Orthorhombic Ca2BiSb2 from first principles

Ca2BiSb2 was modelled from Ba2BiSb2 (Immm) by replacing Ba by Ca.

Method
The geometry is from PBEsol (our DFT code, 420 eV cutoff) under symmetry constraints. Values from the hybrid HSE06 (our DFT code), the machine-learned potential MACE-MPA-0 and r2SCAN (our DFT code) follow a separate relaxation.

Computing times, on virtual CPUs of a shared AMD EPYC server
Method | k-points | One run
PBEsol (our DFT code) | 9×9×9 | 41 s on 1 CPU
r2SCAN (our DFT code) | 9×9×9 | 44 s on 1 CPU
TM (VASP) | 9×9×9 | not given
HSE06 (our DFT code) | 7×7×7 | 42 s on 6 CPUs
MACE-MPA-0 | n/a | under 1 s on 1 CPU
One run is the wall time to compute the 5-atom cell from scratch, at fixed geometry with those k-points, plus any analysis of its bands, orbitals and charges, which differs between methods.

HSE06 tends to make a metal's bands too wide and its moments too large, so a GGA is often nearer to measurement. The density of states is a broadened average over interpolated bands, and can be 20% or more from the value at the Fermi level itself.

Structure
data_Ca2BiSb2
_symmetry_space_group_name_H-M 'Immm'
_symmetry_Int_Tables_number 71
_cell_length_a 4.351
_cell_length_b 7.64
_cell_length_c 8.851
_cell_angle_alpha 90
_cell_angle_beta 90
_cell_angle_gamma 90
loop_
_atom_site_label
_atom_site_fract_x
_atom_site_fract_y
_atom_site_fract_z
Sb1 0 0.3004 0
Ca1 0 0 0.2806
Bi1 0.5 0 0

Properties
Property | PBEsol | HSE06 | MACE-MPA-0 | r2SCAN
Formation energy (eV/atom) | −0.735 | −0.764 | −0.701 | −0.817
Volume per atom (Å³) | 29.42 | 30.42 | 31.14 | 30.48
Bulk modulus (GPa) | 46 | n/a | 39 | 45
Density of states at E_F (states/eV per atom) | 0.41 | 0.36 | n/a | 0.39
Shear modulus (GPa) | 20 | n/a | 18 | 19
Debye temperature from elasticity (K) | 195 | n/a | 188 | 195
Highest phonon at Γ (cm⁻¹) | 184 | 183 | 154 | 180

It has no band gap in PBEsol, and the states at the Fermi level are mainly Sb p and Bi p. It has none in HSE06 either.

Stability
At 0 K, PBEsol finds no imaginary vibration at the zone centre.